Relaxed structures: Ba4O3

In Ba4O3, one Ba atom in 16 (3-fold site) was replaced by K or Sr. All runs used one cell of 28 atoms, in which the atoms and the lattice relaxed.

Ba4O3 (R-3m), relaxed in vdW-DF2 (VASP):
{"group": "R-3m", "cell": {"a": 4.049, "c": 41.244}, "sites": [["Ba", "6c", 0, 0, 0.1159], ["Ba", "6c", 0, 0, 0.3719], ["O", "3a", 0, 0, 0], ["O", "6c", 0, 0, 0.2517]]}

Ba4O3 (R-3m), relaxed in r2SCAN+SOC (our DFT code):
{"group": "R-3m", "cell": {"a": 3.947, "c": 40.81}, "sites": [["Ba", "6c", 0, 0, 0.1137], ["Ba", "6c", 0, 0, 0.3711], ["O", "3a", 0, 0, 0], ["O", "6c", 0, 0, 0.252]]}

Ba4O3 (R-3m), relaxed in HSE06 (our DFT code):
{"group": "R-3m", "cell": {"a": 3.947, "c": 40.573}, "sites": [["Ba", "6c", 0, 0, 0.1142], ["Ba", "6c", 0, 0, 0.3712], ["O", "3a", 0, 0, 0], ["O", "6c", 0, 0, 0.2518]]}

K substituting for Ba (3-fold site) in Ba4O3 (R-3m), 1 in 16, relaxed in r2SCAN (our DFT code):
{"group": "R3m", "cell": {"a": 7.879, "c": 40.989}, "sites": [["Ba", "3a", 0, 0, 0.3701], ["Ba", "3a", 0, 0, 0.6295], ["Ba", "3a", 0, 0, 0.8868], ["Ba", "9b", 0.0005, 0.5003, 0.6289], ["Ba", "9b", 0.0046, 0.5023, 0.1128], ["Ba", "9b", 0.1671, 0.3341, 0.22], ["Ba", "9b", 0.1687, 0.3375, 0.7053], ["K", "3a", 0, 0, 0.1164], ["O", "3a", 0, 0, 0.0009], ["O", "3a", 0, 0, 0.2525], ["O", "3a", 0, 0, 0.7484], ["O", "9b", 0.167, 0.3339, 0.5857], ["O", "9b", 0.169, 0.3379, 0.3333], ["O", "9b", 0.1754, 0.3509, 0.0791]]}

K substituting for Ba (3-fold site) in Ba4O3 (R-3m), 1 in 16, relaxed in PBEsol (our DFT code):
{"group": "R3m", "cell": {"a": 7.776, "c": 40.522}, "sites": [["Ba", "3a", 0, 0, 0.1133], ["Ba", "3a", 0, 0, 0.3707], ["Ba", "3a", 0, 0, 0.6301], ["Ba", "9b", 0.0006, 0.5003, 0.1133], ["Ba", "9b", 0.004, 0.502, 0.6282], ["Ba", "9b", 0.167, 0.334, 0.7045], ["Ba", "9b", 0.169, 0.338, 0.2206], ["K", "3a", 0, 0, 0.883], ["O", "3a", 0, 0, 0.2507], ["O", "3a", 0, 0, 0.7483], ["O", "3a", 0, 0, 0.999], ["O", "9b", 0.0005, 0.5002, 0.7485], ["O", "9b", 0.0049, 0.5025, 0.9999], ["O", "9b", 0.0179, 0.509, 0.2533]]}

K substituting for Ba (3-fold site) in Ba4O3 (R-3m), 1 in 16, relaxed in vdW-DF2 (VASP):
{"group": "R3m", "cell": {"a": 8.077, "c": 41.348}, "sites": [["Ba", "3a", 0, 0, 0.1156], ["Ba", "3a", 0, 0, 0.3712], ["Ba", "3a", 0, 0, 0.6291], ["Ba", "9b", 0.001, 0.5005, 0.1157], ["Ba", "9b", 0.0044, 0.5022, 0.6271], ["Ba", "9b", 0.1669, 0.3337, 0.7052], ["Ba", "9b", 0.169, 0.338, 0.2184], ["K", "3a", 0, 0, 0.8812], ["O", "3a", 0, 0, 0.2511], ["O", "3a", 0, 0, 0.7478], ["O", "3a", 0, 0, 0.9991], ["O", "9b", 0.0007, 0.5004, 0.748], ["O", "9b", 0.0041, 0.502, 0.0002], ["O", "9b", 0.0176, 0.5088, 0.2538]]}

K substituting for Ba (3-fold site) in Ba4O3 (R-3m), 1 in 16, relaxed in r2SCAN+SOC (our DFT code):
{"group": "R3m", "cell": {"a": 7.879, "c": 40.98}, "sites": [["Ba", "3a", 0, 0, 0.3701], ["Ba", "3a", 0, 0, 0.6295], ["Ba", "3a", 0, 0, 0.8867], ["Ba", "9b", 0.0006, 0.5003, 0.6289], ["Ba", "9b", 0.0046, 0.5023, 0.1128], ["Ba", "9b", 0.1671, 0.3341, 0.22], ["Ba", "9b", 0.1687, 0.3375, 0.7054], ["K", "3a", 0, 0, 0.1165], ["O", "3a", 0, 0, 0.0009], ["O", "3a", 0, 0, 0.2525], ["O", "3a", 0, 0, 0.7484], ["O", "9b", 0.167, 0.334, 0.5856], ["O", "9b", 0.169, 0.338, 0.3333], ["O", "9b", 0.1755, 0.3509, 0.0791]]}

K substituting for Ba (3-fold site) in Ba4O3 (R-3m), 1 in 16, relaxed in HSE06 (our DFT code):
{"group": "R3m", "cell": {"a": 7.883, "c": 40.74}, "sites": [["Ba", "3a", 0, 0, 0.1138], ["Ba", "3a", 0, 0, 0.3706], ["Ba", "3a", 0, 0, 0.6297], ["Ba", "9b", 0.0012, 0.5006, 0.1138], ["Ba", "9b", 0.0045, 0.5022, 0.6277], ["Ba", "9b", 0.1669, 0.3337, 0.7045], ["Ba", "9b", 0.1692, 0.3385, 0.2201], ["K", "3a", 0, 0, 0.8817], ["O", "3a", 0, 0, 0.2516], ["O", "3a", 0, 0, 0.7474], ["O", "3a", 0, 0, 0.999], ["O", "9b", 0.0013, 0.5007, 0.7478], ["O", "9b", 0.0052, 0.5026, 0.0002], ["O", "9b", 0.0195, 0.5097, 0.2545]]}

Sr substituting for Ba (3-fold site) in Ba4O3 (R-3m), 1 in 16, relaxed in r2SCAN (our DFT code):
{"group": "R3m", "cell": {"a": 7.87, "c": 40.612}, "sites": [["Ba", "3a", 0, 0, 0.1141], ["Ba", "3a", 0, 0, 0.3713], ["Ba", "3a", 0, 0, 0.6291], ["Ba", "9b", 0.0004, 0.5002, 0.3715], ["Ba", "9b", 0.0018, 0.5009, 0.6286], ["Ba", "9b", 0.1668, 0.3335, 0.4481], ["Ba", "9b", 0.1672, 0.3343, 0.2193], ["O", "3a", 0, 0, 0.0002], ["O", "3a", 0, 0, 0.2519], ["O", "3a", 0, 0, 0.7486], ["O", "9b", 0.1674, 0.3347, 0.0816], ["O", "9b", 0.1681, 0.3362, 0.3328], ["O", "9b", 0.1749, 0.3499, 0.584], ["Sr", "3a", 0, 0, 0.8867]]}

Sr substituting for Ba (3-fold site) in Ba4O3 (R-3m), 1 in 16, relaxed in PBEsol (our DFT code):
{"group": "R3m", "cell": {"a": 7.765, "c": 40.142}, "sites": [["Ba", "3a", 0, 0, 0.1143], ["Ba", "3a", 0, 0, 0.3713], ["Ba", "3a", 0, 0, 0.6292], ["Ba", "9b", 0.0002, 0.5001, 0.3715], ["Ba", "9b", 0.0016, 0.5008, 0.6286], ["Ba", "9b", 0.1667, 0.3335, 0.448], ["Ba", "9b", 0.1672, 0.3344, 0.2194], ["O", "3a", 0, 0, 0.0001], ["O", "3a", 0, 0, 0.2509], ["O", "3a", 0, 0, 0.7495], ["O", "9b", 0.1671, 0.3342, 0.0826], ["O", "9b", 0.1677, 0.3355, 0.3329], ["O", "9b", 0.1745, 0.3491, 0.583], ["Sr", "3a", 0, 0, 0.8865]]}

Sr substituting for Ba (3-fold site) in Ba4O3 (R-3m), 1 in 16, relaxed in vdW-DF2 (VASP):
{"group": "R3m", "cell": {"a": 8.071, "c": 41.046}, "sites": [["Ba", "3a", 0, 0, 0.3717], ["Ba", "3a", 0, 0, 0.6278], ["Ba", "3a", 0, 0, 0.8838], ["Ba", "9b", 0.0003, 0.5002, 0.1163], ["Ba", "9b", 0.0005, 0.5003, 0.883], ["Ba", "9b", 0.1668, 0.3337, 0.961], ["Ba", "9b", 0.1674, 0.3349, 0.7055], ["O", "3a", 0, 0, 0.2512], ["O", "3a", 0, 0, 0.7482], ["O", "3a", 0, 0, 0.9997], ["O", "9b", 0.0022, 0.5011, 0.2516], ["O", "9b", 0.0034, 0.5017, 0.0006], ["O", "9b", 0.0155, 0.5078, 0.7496], ["Sr", "3a", 0, 0, 0.1147]]}

Sr substituting for Ba (3-fold site) in Ba4O3 (R-3m), 1 in 16, relaxed in r2SCAN+SOC (our DFT code):
{"group": "R3m", "cell": {"a": 7.87, "c": 40.606}, "sites": [["Ba", "3a", 0, 0, 0.1142], ["Ba", "3a", 0, 0, 0.3713], ["Ba", "3a", 0, 0, 0.6291], ["Ba", "9b", 0.0003, 0.5002, 0.3715], ["Ba", "9b", 0.0018, 0.5009, 0.6286], ["Ba", "9b", 0.1668, 0.3336, 0.4481], ["Ba", "9b", 0.1671, 0.3343, 0.2193], ["O", "3a", 0, 0, 0.0002], ["O", "3a", 0, 0, 0.2519], ["O", "3a", 0, 0, 0.7486], ["O", "9b", 0.1674, 0.3348, 0.0816], ["O", "9b", 0.1681, 0.3362, 0.3328], ["O", "9b", 0.1749, 0.3497, 0.584], ["Sr", "3a", 0, 0, 0.8867]]}

Sr substituting for Ba (3-fold site) in Ba4O3 (R-3m), 1 in 16, relaxed in HSE06 (our DFT code):
{"group": "R3m", "cell": {"a": 7.87, "c": 40.382}, "sites": [["Ba", "3a", 0, 0, 0.3709], ["Ba", "3a", 0, 0, 0.6286], ["Ba", "3a", 0, 0, 0.8855], ["Ba", "9b", 0.0001, 0.5, 0.8847], ["Ba", "9b", 0.0011, 0.5005, 0.1146], ["Ba", "9b", 0.1668, 0.3337, 0.9617], ["Ba", "9b", 0.1676, 0.3353, 0.705], ["O", "3a", 0, 0, 0.2514], ["O", "3a", 0, 0, 0.7482], ["O", "3a", 0, 0, 0.9998], ["O", "9b", 0.0015, 0.5007, 0.2516], ["O", "9b", 0.003, 0.5015, 0.0005], ["O", "9b", 0.0156, 0.5078, 0.7492], ["Sr", "3a", 0, 0, 0.1138]]}
